Relaxed structures: Be2SnGeAs4

In Be2SnGeAs4, every As atom was replaced by Sb or Bi. Each began in the structure of Be2SnGeAs4, and the atoms and the lattice relaxed within its symmetry.

Be2SnGeAs4 (I-4), relaxed in r2SCAN (VASP):
{"group": "I-4", "cell": {"a": 5.512, "c": 11.088}, "sites": [["As", "8g", 0.2101, 0.2363, 0.8703], ["Be", "2a", 0, 0, 0], ["Be", "2d", 0, 0.5, 0.75], ["Ge", "2c", 0, 0.5, 0.25], ["Sn", "2b", 0, 0, 0.5]]}

Be2SnGeAs4 (I-4), relaxed in PBEsol (VASP):
{"group": "I-4", "cell": {"a": 5.487, "c": 11.056}, "sites": [["As", "8g", 0.2066, 0.2362, 0.8702], ["Be", "2a", 0, 0, 0], ["Be", "2d", 0, 0.5, 0.75], ["Ge", "2c", 0, 0.5, 0.25], ["Sn", "2b", 0, 0, 0.5]]}

Be2SnGeSb4 (I-4), relaxed in PBEsol (VASP):
{"group": "I-4", "cell": {"a": 5.94, "c": 11.948}, "sites": [["Be", "2a", 0, 0, 0], ["Be", "2d", 0, 0.5, 0.75], ["Ge", "2c", 0, 0.5, 0.25], ["Sb", "8g", 0.2068, 0.238, 0.8708], ["Sn", "2b", 0, 0, 0.5]]}

Be2SnGeBi4 (I-4), relaxed in PBEsol (VASP):
{"group": "I-4", "cell": {"a": 6.114, "c": 12.379}, "sites": [["Be", "2a", 0, 0, 0], ["Be", "2d", 0, 0.5, 0.75], ["Bi", "8g", 0.2046, 0.2387, 0.8709], ["Ge", "2c", 0, 0.5, 0.25], ["Sn", "2b", 0, 0, 0.5]]}
